Relaxed structures: CsRbSnClI5

In CsRbSnClI5, every Cl atom was replaced by F or Br. Each began in the structure of CsRbSnClI5, and the atoms and the lattice relaxed within its symmetry.

CsRbSnClI5 (Imm2), unstable to distortion according to a learned potential, relaxed in r2SCAN (VASP):
{"group": "Imm2", "cell": {"a": 8.261, "b": 8.316, "c": 11.415}, "sites": [["Cl", "2a", 0, 0, 0.7785], ["Cs", "2b", 0, 0.5, 0.247], ["I", "2a", 0, 0, 0.247], ["I", "8e", 0.2458, 0.2448, 0.9958], ["Rb", "2b", 0, 0.5, 0.7494], ["Sn", "2a", 0, 0, 0.995]]}

CsRbSnFI5 (Imm2), unstable to distortion according to a learned potential, relaxed in PBEsol (GPAW):
{"group": "Imm2", "cell": {"a": 8.177, "b": 8.221, "c": 11.034}, "sites": [["Cs", "2b", 0, 0.5, 0.2416], ["F", "2a", 0, 0, 0.8136], ["I", "2a", 0, 0, 0.2509], ["I", "8e", 0.2471, 0.2463, 0.9891], ["Rb", "2b", 0, 0.5, 0.7449], ["Sn", "2a", 0, 0, 0.9929]]}
